Relaxed structures: VSe

In VSe, every Se atom was replaced by P or S. Each began in the structure of VSe, and the atoms and the lattice relaxed within its symmetry.

VSe (Cmcm), spin-polarized, relaxed in PBEsol (Quantum ESPRESSO):
{"group": "Cmcm", "cell": {"a": 3.775, "b": 5.939, "c": 5.942}, "sites": [["Se", "4c", 0, 0.3488, 0.75], ["V", "4a", 0, 0, 0]]}

VS (Cmcm), held on the lattice of VSe, spin-polarized, relaxed in PBEsol (Quantum ESPRESSO):
{"group": "Cmcm", "cell": {"a": 3.776, "b": 5.938, "c": 5.945}, "sites": [["S", "4c", 0, 0.3438, 0.75], ["V", "4a", 0, 0, 0]]}
